Computed properties of K2RbSc3Se6 (Cm)

This crystal was modelled from RbScTe2 (R3m) by replacing 66.7% of the Rb by K in an ordered pattern, then replacing Te by Se.

Method
The geometry is from r2SCAN (our DFT code, 500 eV cutoff) under symmetry constraints. Single-point runs followed with the hybrid HSE06 (our DFT code). Values from PBEsol (our DFT code) follow a separate relaxation.

Computing times, on virtual CPUs of a shared AMD EPYC server
Method | k-points | One run
r2SCAN (our DFT code) | 4×4×3 | 2 min on 1 CPU
PBEsol (our DFT code) | 4×4×3 | 60 s on 1 CPU
mBJ (VASP) | 4×4×3 | not given
HSE06 (our DFT code) | 2×2×2 | 64 s on 1 CPU
DD-r2SCANH (our DFT code) | 2×2×2 | 95 s on 1 CPU
One run is the wall time to compute the 12-atom cell from scratch, at fixed geometry with those k-points, plus any analysis of its bands, orbitals and charges, which differs between methods. One run of DD-r2SCANH (our DFT code) leaves out the run for its permittivity.

Structure
data_K2RbSc3Se6
_symmetry_space_group_name_H-M 'Cm'
_symmetry_Int_Tables_number 8
_cell_length_a 6.91
_cell_length_b 11.967
_cell_length_c 8.106
_cell_angle_alpha 90
_cell_angle_beta 106.51
_cell_angle_gamma 90
loop_
_atom_site_label
_atom_site_fract_x
_atom_site_fract_y
_atom_site_fract_z
Sc1 0.5014 0 0.5046
Sc2 0.0017 0.1666 0.5048
K1 0.333 0.3333 0.9987
Rb1 0.3326 0 0.999
Se1 0.895 0 0.6957
Se2 0.4004 0.1678 0.6957
Se3 0.1054 0.3321 0.3123
Se4 0.1019 0 0.3129

Rb has 6 Se at 3.31 to 3.37 Å; K has 6 Se at 3.29 to 3.35 Å; Sc has 6 Se at 2.72 to 2.76 Å.

Properties
Property | r2SCAN | HSE06 | PBEsol
Band gap (eV) | 1.83 | 2.41 | 1.34
Formation energy (eV/atom) | −1.862 | n/a | −1.611
Volume per atom (Å³) | 26.78 | n/a | 25.88
Mean static permittivity | 13.6 | n/a | 15.3
Bulk modulus (GPa) | n/a | n/a | 43
Mean electronic permittivity | 5.73 | n/a | 6.68

In r2SCAN the gap is indirect; the valence edge is mainly Se p; the conduction edge is mainly Sc d.

Stability
At 0 K, r2SCAN finds no imaginary vibration at the zone centre.